Crystal record: PdFe3 (Fm-3m)

PdFe3 was derived from PdNi3 (Fm-3m; itself made from Ni3Fe by substitution) by replacing Ni by Fe.

How was it computed?
Structure relaxed by PBEsol in the program Quantum ESPRESSO. Also run on that structure: r2SCAN (VASP). Relaxed separately: the machine-learned potential PET-OMat-S.

Computing times, on virtual CPUs of a shared server
Method | k-points | One run
PBEsol (Quantum ESPRESSO) | 12×12×12 | 70 s on 8 CPUs
r2SCAN (VASP) | 12×12×12 | not given
PET-OMat-S | n/a | under 1 s on 1 CPU
One run is the wall time to compute the 4-atom cell from scratch, at fixed geometry with those k-points, plus any analysis of its bands, orbitals and charges, which differs between methods.

The density of states is a broadened average over interpolated bands, and can be 20% or more from the value at the Fermi level itself. Bulk PdFe3 was computed with parallel spins. At its relaxed geometry under PBEsol, one antiparallel start ends about 360 meV per magnetic atom higher, and no other order was tried.

Where are the atoms?
The crystal is cubic (Fm-3m). Its primitive cell in JSON:
{"lattice_angstrom": [[0.0, 2.9176, 2.9176], [2.9176, 0.0, 2.9176], [2.9176, 2.9176, 0.0]], "species": ["Fe", "Fe", "Fe", "Pd"], "fractional": [[0.75, 0.75, 0.75], [0.25, 0.25, 0.25], [0.5, 0.5, 0.5], [0.0, 0.0, 0.0]]}

What does the calculation predict?
Property | Method and value
Formation energy (eV/atom) | PBEsol gives 0.099, PET-OMat-S gives 0.087
Spin moment per atom (μB) | PBEsol gives 2.18, r2SCAN gives 2.28
Volume per atom (Å³) | PBEsol gives 12.42, PET-OMat-S gives 12.94
Bulk modulus (GPa) | PET-OMat-S gives 166
Density of states at E_F (states/eV per atom) | PBEsol gives 0.93, r2SCAN gives 0.63
Shear modulus (GPa) | PET-OMat-S gives 45

It has no band gap in PBEsol, and the states at the Fermi level are mainly Fe d. The force field EAM disagrees on the shear modulus, giving 67 GPa.

What is known of its stability?
At 0 K, PBEsol in the program VASP finds no imaginary vibration at the zone centre. In PBEsol it is unstable against its elements.